Relaxed structures: In2Se

Films of In2Se with (0001) faces were cut to different thicknesses. Each has the bulk's composition, and bare surfaces. The in-plane lattice was held at the bulk's, and all atoms relaxed.

In2Se (P63/mmc), relaxed in r2SCAN+SOC:
{"group": "P6_3/mmc", "cell": {"a": 4.144, "c": 11.27}, "sites": [["In", "4f", "1/3", "2/3", 0.0931], ["Se", "2b", 0, 0, 0.25]]}

The (0001) surface of In2Se (P63/mmc), 5.6 Å film, relaxed in r2SCAN:
3
Lattice="4.1456 0 0 -2.0728 3.5902 0 0 0 16.5304" pbc="T T F"
In 2.073 1.197 6.449
Se 0 0 8.265
In 2.073 1.197 10.081

The (0001) surface of In2Se (P63/mmc), 5.6 Å film, relaxed in PBEsol:
3
Lattice="4.0606 0 0 -2.0303 3.5165 0 0 0 16.5304" pbc="T T F"
In 2.03 1.172 6.453
Se 0 0 8.265
In 2.03 1.172 10.078

The (0001) surface of In2Se (P63/mmc), 5.6 Å film, relaxed in r2SCAN+SOC:
3
Lattice="4.1432 0 0 -2.0716 3.5882 0 0 0 16.5304" pbc="T T F"
In 2.072 1.196 6.449
Se 0 0 8.265
In 2.072 1.196 10.081

The (0001) surface of In2Se (P63/mmc), 11.3 Å film, relaxed in r2SCAN:
6
Lattice="4.1456 0 0 -2.0728 3.5902 0 0 0 22.1633" pbc="T T F"
In 2.073 1.197 6.421
Se 0 0 8.249
In 2.073 1.197 9.987
In 0 2.393 12.176
Se 0 0 13.915
In 0 2.393 15.742

The (0001) surface of In2Se (P63/mmc), 11.3 Å film, relaxed in PBEsol:
6
Lattice="4.0606 0 0 -2.0303 3.5165 0 0 0 22.1633" pbc="T T F"
In 2.03 1.172 6.47
Se 0 0 8.327
In 2.03 1.172 10.038
In 0 2.344 12.125
Se 0 0 13.836
In 0 2.344 15.694

The (0001) surface of In2Se (P63/mmc), 11.3 Å film, relaxed in r2SCAN+SOC:
6
Lattice="4.1432 0 0 -2.0716 3.5882 0 0 0 22.1633" pbc="T T F"
In 2.072 1.196 6.432
Se 0 0 8.263
In 2.072 1.196 9.998
In 0 2.392 12.165
Se 0 0 13.9
In 0 2.392 15.731

The (0001) surface of In2Se (P63/mmc), 16.9 Å film, relaxed in r2SCAN:
9
Lattice="4.1456 0 0 -2.0728 3.5902 0 0 0 27.7963" pbc="T T F"
In 2.073 1.197 6.445
Se 0 0 8.276
In 2.073 1.197 10.025
In 0 2.393 12.142
Se 0 0 13.898
In 0 2.393 15.654
In 2.073 1.197 17.772
Se 0 0 19.521
In 2.073 1.197 21.351

The (0001) surface of In2Se (P63/mmc), 16.9 Å film, relaxed in PBEsol:
9
Lattice="4.0606 0 0 -2.0303 3.5165 0 0 0 27.7963" pbc="T T F"
In 2.03 1.172 6.444
Se 0 0 8.277
In 2.03 1.172 10.016
In 0 2.344 12.146
Se 0 0 13.898
In 0 2.344 15.65
In 2.03 1.172 17.78
Se 0 0 19.519
In 2.03 1.172 21.352

The (0001) surface of In2Se (P63/mmc), 16.9 Å film, relaxed in r2SCAN+SOC:
9
Lattice="4.1432 0 0 -2.0716 3.5882 0 0 0 27.7963" pbc="T T F"
In 2.072 1.196 6.453
Se 0 0 8.285
In 2.072 1.196 10.033
In 0 2.392 12.142
Se 0 0 13.898
In 0 2.392 15.654
In 2.072 1.196 17.763
Se 0 0 19.511
In 2.072 1.196 21.343

The (0001) surface of In2Se (P63/mmc), 22.5 Å film, relaxed in r2SCAN:
12
Lattice="4.1456 0 0 -2.0728 3.5902 0 0 0 33.4293" pbc="T T F"
In 2.073 1.197 6.413
Se 0 0 8.242
In 2.073 1.197 9.988
In 0 2.393 12.131
Se 0 0 13.892
In 0 2.393 15.651
In 2.073 1.197 17.778
Se 0 0 19.537
In 2.073 1.197 21.298
In 0 2.393 23.441
Se 0 0 25.187
In 0 2.393 27.017

The (0001) surface of In2Se (P63/mmc), 22.5 Å film, relaxed in PBEsol:
12
Lattice="4.0606 0 0 -2.0303 3.5165 0 0 0 33.4293" pbc="T T F"
In 2.03 1.172 6.434
Se 0 0 8.273
In 2.03 1.172 10.007
In 0 2.344 12.108
Se 0 0 13.837
In 0 2.344 15.633
In 2.03 1.172 17.796
Se 0 0 19.593
In 2.03 1.172 21.321
In 0 2.344 23.422
Se 0 0 25.156
In 0 2.344 26.995

The (0001) surface of In2Se (P63/mmc), 22.5 Å film, relaxed in r2SCAN+SOC:
12
Lattice="4.1432 0 0 -2.0716 3.5882 0 0 0 33.4293" pbc="T T F"
In 2.072 1.196 6.425
Se 0 0 8.256
In 2.072 1.196 10.001
In 0 2.392 12.134
Se 0 0 13.895
In 0 2.392 15.655
In 2.072 1.196 17.775
Se 0 0 19.535
In 2.072 1.196 21.295
In 0 2.392 23.429
Se 0 0 25.174
In 0 2.392 27.004
